Trigonal Sc4Pt3 from first principles

This crystal was modelled from Sc4Ir3 (R-3m) by replacing Ir by Pt.

Structure relaxed by r2SCAN in a DFT program. Relaxed separately: PBEsol.

Computing times, on virtual CPUs of a shared AMD EPYC server
Method | k-points | One run
r2SCAN | 10×10×10 | 78 s on 1 CPU
PBEsol | 10×10×10 | 38 s on 1 CPU
r2SCAN+SOC | 10×10×10 | 2 min on 4 CPUs
HSE06 | 8×8×8 | 1.9 min on 8 CPUs
One run is the wall time to compute the 7-atom cell from scratch, at fixed geometry with those k-points, plus any analysis of its bands, orbitals and charges, which differs between methods.

The resistivity is only the part that phonons cause in a perfect, ordered crystal, by the Boltzmann equation with harmonic phonons and no thermal expansion. In tests, half of 74 compounds measured 1.1 to 2 times r2SCAN's value, or 1.2 to 2.1 times PBEsol's, in part from their defects. A quarter measured more, carbides often several times as much, and a few about a third less than was computed. Spin-orbit coupling is left out, and can matter with Pt: in tests with Ta, W, Re, Ir and Pt, leaving it out put the resistivity 4 to 36% low. The mean over directions is the inverse of the mean conductivity, and is near a polycrystal's value.

The crystal is trigonal (R-3m). Its primitive cell in POSCAR format:
Sc4Pt3
1.0
4.595 0 0
-2.2975 -3.9794 0
0 2.6529 -7.4593
Sc Pt
4 3
Direct
0.8729 0.7457 0.6186
0.1271 0.2543 0.3814
0.6223 0.2447 0.867
0.3777 0.7553 0.133
0 0 0
0.7495 0.499 0.2486
0.2505 0.501 0.7514

At 0 K, r2SCAN finds no imaginary vibration in a supercell of 448 atoms, though the machine-learned potential SevenNet-l3i5 finds a vibration that is very soft or unstable.

Property | r2SCAN | PBEsol
Formation energy (eV/atom) | −1.223 | −1.091
Volume per atom (Å³) | 19.48 | 19.03
Resistivity from phonons at 300 K (mean over directions), in μΩ cm | 28.9 | 36.5
Bulk modulus (GPa) | n/a | 122

It has no band gap in r2SCAN. It has none in HSE06 either. The machine-learned potential SevenNet-l3i5 disagrees on the bulk modulus, giving 83 GPa.